Computed properties of CaZnC2N4 (R-3m)

This crystal was derived from CaCN2 (R-3m) by making a 1 + 1 superlattice of Ca and Zn (0001) planes.

We optimised the atoms and lattice with plane-wave r2SCAN in VASP, keeping the symmetry. We then ran the hybrid HSE06 (VASP) on the result. For comparison we relaxed it with PBEsol (Quantum ESPRESSO).

Computing times, on virtual CPUs of a shared Intel Xeon server
Method | k-points | One run
r2SCAN (VASP) | 8×8×8 | not given
PBEsol (Quantum ESPRESSO) | 8×8×8 | 1.9 min on 2 CPUs
OFR2 (VASP) | 8×8×8 | not given
HSE06 (VASP) | 5×5×5 | not given
One run is the wall time to compute the 8-atom cell from scratch, at fixed geometry with those k-points, plus any analysis of its bands, orbitals and charges, which differs between methods.

A machine-learned potential finds that this structure, once disturbed, distorts and gains at least 35 meV per atom. The formation energy's elemental references include diamond-cubic C.

Property | Method and value
Band gap (eV) | r2SCAN gives 3.23, HSE06 gives 4.13, PBEsol gives 2.68
Formation energy (eV/atom) | r2SCAN gives −0.566, PBEsol gives −0.454
Volume per atom (Å³) | r2SCAN gives 12.49, PBEsol gives 12.27
Bulk modulus (GPa) | PBEsol gives 94
Harmonic-mean electron mass (m_e) | r2SCAN gives 0.687, PBEsol gives 0.691
Harmonic-mean hole mass (m_e) | r2SCAN gives 0.97

In r2SCAN the gap is indirect; the valence edge is mainly N p; the conduction edge is mainly Ca d, Zn s and C p.

At 0 K, PBEsol finds no imaginary vibration at the zone centre.

The crystal is trigonal (R-3m). Its primitive cell in POSCAR format:
CaZnC2N4
1.0
1.7263 -2.99 0
-1.7263 -2.99 0
0 -1.9934 -9.6757
C N Zn Ca
2 4 1 1
Direct
0.7454 0.7454 0.7637
0.2546 0.2546 0.2363
0.7029 0.7029 0.8912
0.2124 0.2124 0.3629
0.7876 0.7876 0.6371
0.2971 0.2971 0.1088
0 0 0
0.5 0.5 0.5

Ca has 6 N at 2.39 Å; Zn has 6 N at 2.25 Å.